HgBiP (R3m)

This crystal was modelled from HgAsP (Cm) by replacing As by Bi.

PBEsol: plane-wave DFT (our DFT code), gave the structure
HISS+SOC: hybrid DFT (our DFT code), relaxed for itself
SevenNet-0: machine-learned potential, relaxed for itself
r2SCAN: meta-GGA DFT (VASP), relaxed for itself

Computing times, on virtual CPUs of a shared Intel Xeon server
Method | k-points | One run
PBEsol (our DFT code) | 12×12×12 | 77 s on 1 CPU
r2SCAN (VASP) | 12×12×12 | not given
OFR2 (VASP) | 12×12×12 | not given
HSE06 (our DFT code) | 11×11×11 | 59 s on 12 CPUs
HSE06 (VASP) | 7×7×7 | not given
HISS+SOC (our DFT code) | 11×11×11 | 5.4 min on 16 CPUs
RPA@r2SCAN (VASP) | n/a | not given
SevenNet-0 | n/a | under 1 s on 1 CPU
One run is the wall time to compute the 3-atom cell from scratch, at fixed geometry with those k-points, plus any analysis of its bands, orbitals and charges, which differs between methods. The RPA's time for a cell covers about twenty starts of its program, on the primitive cell and several k-meshes, which count as one run.

The cell's proportions changed by 41% as it relaxed. The formation energy's elemental references include orthorhombic P. HISS is a doubly range-separated hybrid on PBE, with exact exchange only at middle range.

The crystal is trigonal (R3m). Its primitive cell in extended XYZ format, in Å:
3
Lattice="3.3898 -1.9572 -0.0208 3.3898 1.9572 -0.0208 -2.2239 0 5.8895" pbc="T T T"
P 2.334 0 2.063
Bi 0.083 0 3.617
Hg 0.062 0 0.146

At 0 K, PBEsol finds no imaginary vibration at the zone centre, though SevenNet-0 finds a vibration that is very soft or unstable. In PBEsol it is unstable against its elements. The RPA's numerical error is about 5 meV per atom in a crystal with a clear gap and 15 in one without, or at times three times that, so it doesn't resolve smaller differences. In RPA@r2SCAN (VASP), at the PBEsol geometry and so with some strain energy, this crystal's formation energy from the elements is 0.190 eV/atom.

Property | Method and value
Formation energy (eV/atom) | PBEsol gives 0.152, SevenNet-0 gives 0.173, r2SCAN gives 0.148
Volume per atom (Å³) | PBEsol gives 25.99, HISS+SOC gives 30.50, SevenNet-0 gives 29.40, r2SCAN gives 30.36
Bulk modulus (GPa) | PBEsol gives 27, SevenNet-0 gives 24
Shear modulus (GPa) | PBEsol gives 11, SevenNet-0 gives 4
Debye temperature from elasticity (K) | PBEsol gives 121, SevenNet-0 gives 77
Highest TO phonon at Γ (cm⁻¹) | PBEsol gives 231, SevenNet-0 gives 276

It has no band gap in PBEsol. It has none in HISS+SOC either.